Relaxed structures: YSc4N5

In YSc4N5, one Sc atom in 12 (site 2 of 2) was replaced by Mg, Ti or Sn. All runs used one cell of 30 atoms, in which the atoms and the lattice relaxed.

Mg substituting for Sc (site 2 of 2) in YSc4N5 (C2/m), 1 in 12, relaxed in r2SCAN (VASP):
30
Lattice="5.379 -4.8619 0.0003 5.379 4.8619 0.0003 -3.9116 0 6.9365" pbc="T T T"
Y 5.378 -3.235 0.021
Y 5.378 -0.007 0.021
N 3.812 -1.621 0.681
N 9.229 0.002 0.756
N 3.85 1.618 0.756
Sc 7.829 -1.621 1.436
Sc 2.468 -0.002 1.434
Sc 7.847 1.623 1.434
N 6.405 0.03 2.124
N 1.026 1.59 2.123
N 1.004 -1.621 2.151
Mg 4.893 -1.621 2.827
Sc -0.492 0.017 2.812
Sc 4.887 1.603 2.813
N 3.401 -3.265 3.483
N 3.401 0.024 3.483
N 3.417 3.241 3.461
Sc 1.981 -1.621 4.115
Sc 7.324 -0.005 4.118
Sc 1.945 1.626 4.118
N 5.857 -1.621 4.825
N 0.465 0.009 4.793
N 5.844 1.612 4.793
Sc -0.992 -1.621 5.53
Sc 4.386 -0.009 5.487
Sc -0.993 1.63 5.487
N 3.009 -1.621 6.19
N -2.375 0.003 6.192
N 3.004 1.618 6.192
Y 1.464 3.241 6.934

Mg substituting for Sc (site 2 of 2) in YSc4N5 (C2/m), 1 in 12, relaxed in PBEsol (VASP):
30
Lattice="5.3367 -4.8239 0.0003 5.3367 4.8239 0.0003 -3.8808 0 6.8823" pbc="T T T"
Y 5.335 -3.21 0.019
Y 5.335 -0.006 0.019
N 3.777 -1.608 0.668
N 9.156 0.003 0.751
N 3.819 1.605 0.751
Sc 7.765 -1.608 1.425
Sc 2.444 -0.001 1.422
Sc 7.78 1.609 1.423
N 0.996 -1.608 2.136
N 6.358 0.034 2.105
N 1.021 1.574 2.104
Mg 4.852 -1.608 2.798
Sc -0.489 0.014 2.788
Sc 4.847 1.594 2.788
N 3.39 3.216 3.432
N 3.371 -3.243 3.458
N 3.371 0.027 3.458
Sc 1.966 -1.608 4.087
Sc 7.27 -0.004 4.091
Sc 1.933 1.612 4.09
N 5.814 -1.608 4.792
N 0.462 0.009 4.754
N 5.798 1.599 4.755
Sc 4.355 -0.008 5.445
Sc -0.982 1.616 5.445
Sc -0.98 -1.608 5.487
N 2.987 -1.608 6.142
N -2.356 0.004 6.143
N 2.981 1.604 6.144
Y 1.453 3.216 6.88

Ti substituting for Sc (site 2 of 2) in YSc4N5 (C2/m), 1 in 12, relaxed in r2SCAN (VASP):
30
Lattice="5.3561 -4.845 -0.0052 5.3561 4.845 -0.0052 -3.9021 0 6.9088" pbc="T T T"
Y 5.355 -3.224 0.001
Y 5.355 -0.006 0.001
N 9.168 0.003 0.73
N 3.812 1.612 0.735
N 3.848 -1.615 0.807
Sc 7.798 -1.615 1.409
Sc 2.464 -0.019 1.411
Sc 7.82 1.634 1.405
N 0.991 -1.615 2.116
N 6.285 -0.066 2.16
N 0.929 1.681 2.165
Ti 4.895 -1.615 2.822
Sc -0.493 0.009 2.795
Sc 4.863 1.606 2.79
N 3.452 -3.179 3.428
N 3.452 -0.051 3.428
N 3.403 3.23 3.453
Sc 1.956 -1.615 4.103
Sc 7.297 0.002 4.099
Sc 1.941 1.613 4.105
N 5.789 -1.615 4.687
N 0.474 0.001 4.771
N 5.83 1.614 4.765
Sc -0.997 -1.615 5.471
Sc 4.356 0.004 5.487
Sc -1 1.611 5.492
N 2.992 -1.615 6.164
N -2.368 -0.002 6.163
N 2.988 1.617 6.158
Y 1.448 3.23 6.899

Ti substituting for Sc (site 2 of 2) in YSc4N5 (C2/m), 1 in 12, relaxed in PBEsol (VASP):
30
Lattice="5.3111 -4.8054 -0.0054 5.3111 4.8054 -0.0054 -3.8696 0 6.8508" pbc="T T T"
Y 5.31 -3.198 0.001
Y 5.31 -0.005 0.001
N 9.09 0.003 0.724
N 3.779 1.599 0.729
N 3.817 -1.602 0.806
Sc 7.728 -1.602 1.398
Sc 2.436 -0.016 1.401
Sc 7.747 1.618 1.395
N 0.982 -1.602 2.099
N 6.234 -0.062 2.14
N 0.923 1.663 2.146
Ti 4.844 -1.602 2.79
Sc -0.49 0.008 2.768
Sc 4.821 1.593 2.763
N 3.422 -3.153 3.399
N 3.422 -0.05 3.399
N 3.374 3.204 3.424
Sc 1.94 -1.602 4.072
Sc 7.238 0.002 4.067
Sc 1.927 1.6 4.073
N 5.741 -1.602 4.649
N 0.47 0.001 4.73
N 5.781 1.601 4.724
Sc -0.984 -1.602 5.426
Sc 4.325 0.002 5.439
Sc -0.986 1.6 5.445
N 2.968 -1.602 6.111
N -2.347 -0.002 6.112
N 2.965 1.604 6.106
Y 1.436 3.204 6.839

Sn substituting for Sc (site 2 of 2) in YSc4N5 (C2/m), 1 in 12, relaxed in r2SCAN (VASP):
30
Lattice="5.3886 -4.8698 -0.0037 5.3886 4.8698 -0.0037 -3.9237 0 6.9341" pbc="T T T"
N 9.227 0.002 0.73
N 3.839 1.621 0.733
N 3.845 -1.623 0.774
Sc 7.87 -1.623 1.4
Sc 2.451 0.006 1.408
Sc 7.839 1.617 1.404
N 0.988 -1.623 2.129
N 6.379 -0.006 2.142
N 0.991 1.629 2.145
Sn 4.893 -1.623 2.804
Sc -0.492 -0.017 2.807
Sc 4.896 1.64 2.803
N 3.431 -3.242 3.457
N 3.431 -0.005 3.457
N 3.432 3.247 3.47
Sc 1.941 -1.623 4.131
Sc 7.362 0.01 4.125
Sc 1.973 1.613 4.128
N 5.862 -1.623 4.773
N 0.476 -0.002 4.792
N 5.864 1.625 4.788
Sc -1.003 -1.623 5.494
Sc 4.387 0.009 5.532
Sc -1.001 1.614 5.535
N 3.01 -1.623 6.19
N -2.378 0.001 6.192
N 3.011 1.622 6.189
Y 1.464 -3.247 6.923
Y 1.464 0.001 6.923
Y 1.464 3.247 6.925

Sn substituting for Sc (site 2 of 2) in YSc4N5 (C2/m), 1 in 12, relaxed in PBEsol (VASP):
30
Lattice="5.3483 -4.8327 -0.003 5.3483 4.8327 -0.003 -3.8936 0 6.8786" pbc="T T T"
N 9.158 0.002 0.725
N 3.81 1.609 0.728
N 3.806 -1.611 0.752
Sc 7.809 -1.611 1.39
Sc 2.426 0.008 1.397
Sc 7.775 1.603 1.394
N 0.98 -1.611 2.114
N 6.34 0.003 2.122
N 0.992 1.608 2.125
Sn 4.856 -1.611 2.779
Sc -0.49 -0.019 2.782
Sc 4.859 1.63 2.779
N 3.399 -3.224 3.433
N 3.399 0.002 3.433
N 3.407 3.222 3.441
Sc 1.927 -1.611 4.102
Sc 7.312 0.012 4.097
Sc 1.964 1.599 4.1
N 5.823 -1.611 4.744
N 0.472 -0.001 4.754
N 5.821 1.612 4.751
Sc -0.99 -1.611 5.454
Sc 4.359 0.009 5.488
Sc -0.989 1.602 5.491
N 2.99 -1.611 6.141
N -2.359 0.002 6.142
N 2.989 1.609 6.139
Y 1.453 -3.222 6.869
Y 1.453 0 6.869
Y 1.454 3.222 6.869
